Relaxed structures: Zr2Cu2P3

One point defect at a time was put into Zr2Cu2P3: P-on-Cu antisite (4-fold site); Cu vacancy (6-fold site); P interstitial. The perfect cell has 28 atoms. Its lattice was held, and the atoms relaxed.

A neutral P-on-Cu antisite (4-fold site) in Zr2Cu2P3 (P-1), 28-atom cell, relaxed in r2SCAN:
28
Lattice="-6.7564 -1.8354 -0.0303 0.0018 -7.3482 0.0015 1.1308 -1.8392 8.9637" pbc="T T T"
P -1.712 -3.679 0.241
P -1.593 -7.338 0.32
Zr -4.091 -7.398 1.365
Zr -4.176 -3.611 1.379
Cu -6.504 -5.515 1.514
P -6.157 -9.177 1.565
Cu -1.761 -5.459 1.613
Cu -1.777 -1.879 1.587
P -6.283 -7.323 2.964
P -6.325 -3.729 3
P -3.369 -5.496 3.186
P -3.295 -1.842 3.246
Zr -1.268 -7.345 4.021
Zr -1.327 -3.698 4.066
Zr -4.368 -7.327 4.898
Zr -4.383 -3.692 4.912
P -2.265 -9.177 5.747
P -2.3 -5.532 5.76
P 0.661 -7.339 6.001
P 0.67 -3.686 6.012
Cu -3.982 -9.109 7.221
Cu -3.978 -5.579 7.288
Cu 0.85 -5.521 7.434
Cu 0.812 -1.83 7.386
Zr -1.504 -7.383 7.588
Zr -1.48 -3.641 7.595
P -3.903 -3.65 8.468
P -3.923 -7.363 8.712

A neutral P-on-Cu antisite (4-fold site) in Zr2Cu2P3 (P-1), 28-atom cell, relaxed in PBEsol:
28
Lattice="-6.68 -1.8181 0.0178 0.0003 -7.2737 0.0007 1.054 -1.8193 8.8605" pbc="T T T"
P -1.682 -3.641 0.258
P -1.496 -7.267 0.376
Zr -4.035 -7.317 1.381
Zr -4.12 -3.583 1.385
Cu -6.412 -5.457 1.549
P -6.103 -9.089 1.572
Cu -1.765 -5.399 1.636
Cu -1.759 -1.871 1.627
P -6.227 -7.25 2.972
P -6.264 -3.681 3.015
P -3.378 -5.441 3.207
P -3.312 -1.829 3.258
Zr -1.296 -7.261 3.951
Zr -1.34 -3.661 4.004
Zr -4.364 -7.262 4.895
Zr -4.364 -3.647 4.919
P -2.273 -9.082 5.669
P -2.297 -5.472 5.693
P 0.58 -7.263 5.915
P 0.591 -3.648 5.923
Cu -3.973 -9.017 7.163
Cu -3.974 -5.528 7.215
Cu 0.758 -5.464 7.339
Cu 0.722 -1.811 7.29
Zr -1.554 -7.307 7.524
Zr -1.531 -3.602 7.536
P -3.936 -3.617 8.397
P -3.954 -7.291 8.638

A neutral Cu vacancy (6-fold site) in Zr2Cu2P3 (P-1), 28-atom cell, relaxed in r2SCAN:
27
Lattice="-6.7564 -1.8354 -0.0303 0.0018 -7.3482 0.0015 1.1308 -1.8392 8.9637" pbc="T T T"
P -1.726 -7.289 0.279
P -1.73 -3.732 0.272
Zr -4.097 -7.336 1.407
Zr -4.09 -3.685 1.403
Cu -6.488 -9.164 1.481
Cu -6.506 -5.531 1.474
Cu -1.67 -1.838 1.593
P -6.315 -7.341 2.896
P -6.316 -3.678 2.888
P -3.222 -5.509 3.152
P -3.322 -1.837 3.188
Zr -1.248 -7.322 4.006
Zr -1.255 -3.698 4.013
Zr -4.389 -7.332 4.881
Zr -4.383 -3.692 4.884
P -2.297 -9.191 5.746
P -2.316 -5.51 5.744
P 0.685 -7.349 6.03
P 0.687 -3.676 6.043
Cu -3.963 -9.19 7.305
Cu -3.967 -5.508 7.321
Zr -1.518 -7.353 7.543
Cu 0.843 -5.521 7.467
Cu 0.851 -1.83 7.47
Zr -1.501 -3.672 7.566
P -3.912 -7.351 8.7
P -3.901 -3.673 8.702

A neutral Cu vacancy (6-fold site) in Zr2Cu2P3 (P-1), 28-atom cell, relaxed in PBEsol:
27
Lattice="-6.68 -1.8181 0.0178 0.0003 -7.2737 0.0007 1.054 -1.8193 8.8605" pbc="T T T"
P -1.696 -7.184 0.323
P -1.7 -3.726 0.313
Zr -4.046 -7.263 1.415
Zr -4.039 -3.648 1.411
Cu -6.385 -9.076 1.514
Cu -6.403 -5.471 1.51
Cu -1.68 -1.821 1.592
P -6.244 -7.269 2.917
P -6.24 -3.64 2.912
P -3.215 -5.454 3.163
P -3.321 -1.82 3.211
Zr -1.263 -7.252 3.936
Zr -1.266 -3.656 3.945
Zr -4.375 -7.26 4.894
Zr -4.371 -3.652 4.895
P -2.296 -9.102 5.667
P -2.313 -5.448 5.665
P 0.605 -7.275 5.948
P 0.608 -3.637 5.968
Cu -3.96 -9.098 7.234
Cu -3.961 -5.451 7.25
Cu 0.737 -5.466 7.383
Cu 0.747 -1.809 7.391
Zr -1.584 -7.278 7.469
Zr -1.557 -3.635 7.508
P -3.948 -7.276 8.619
P -3.932 -3.635 8.622

A neutral P interstitial in Zr2Cu2P3 (P-1), 28-atom cell, relaxed in r2SCAN:
29
Lattice="-6.7564 -1.8354 -0.0303 0.0018 -7.3482 0.0015 1.1308 -1.8392 8.9637" pbc="T T T"
P -1.677 -7.318 0.189
P -1.684 -3.687 0.181
Cu -0.233 -1.814 0.164
Zr -4.002 -7.412 1.472
Cu -6.428 -5.575 1.55
Zr -3.998 -3.605 1.462
Cu -6.399 -9.162 1.647
Cu -1.61 -5.508 1.579
P -2.237 -1.822 2.477
P -6.299 -3.759 2.947
P -6.351 -7.304 2.966
P -3.272 -5.515 3.22
P -4.204 -9.181 3.297
Zr -1.243 -7.314 4.085
Zr -1.268 -3.709 4.052
Zr -4.442 -3.758 4.944
Zr -4.456 -7.253 4.951
P -2.397 -9.185 5.707
P -2.376 -5.515 5.766
P 0.647 -7.343 6.033
P 0.636 -3.671 6.041
Cu -4.006 -9.178 7.31
Cu -3.941 -5.523 7.398
Cu 0.878 -5.533 7.396
Cu 0.855 -1.807 7.377
Zr -1.531 -7.356 7.542
Zr -1.555 -3.672 7.522
P -3.883 -7.375 8.743
P -3.922 -3.65 8.71

A neutral P interstitial in Zr2Cu2P3 (P-1), 28-atom cell, relaxed in PBEsol:
29
Lattice="-6.68 -1.8181 0.0178 0.0003 -7.2737 0.0007 1.054 -1.8193 8.8605" pbc="T T T"
Cu -0.189 -1.812 0.134
P -1.649 -7.242 0.224
P -1.648 -3.662 0.219
Zr -3.986 -7.337 1.48
Zr -3.995 -3.578 1.458
Cu -1.628 -5.449 1.622
Cu -6.333 -9.064 1.675
Cu -6.327 -5.49 1.661
P -2.079 -1.822 2.171
P -6.279 -7.264 3.015
P -6.2 -3.651 3.043
P -3.328 -5.456 3.225
P -3.82 -9.101 3.447
Zr -1.35 -7.276 3.993
Zr -1.352 -3.633 3.985
Zr -4.445 -7.19 4.974
Zr -4.397 -3.715 5.007
P -2.385 -9.086 5.684
P -2.369 -5.467 5.682
P 0.545 -7.274 5.907
P 0.527 -3.632 5.95
Cu -4.039 -9.082 7.256
Cu -3.943 -5.469 7.32
Cu 0.733 -5.492 7.283
Cu 0.717 -1.777 7.274
Zr -1.617 -7.277 7.483
Zr -1.621 -3.639 7.454
P -3.996 -3.613 8.639
P -3.966 -7.301 8.672
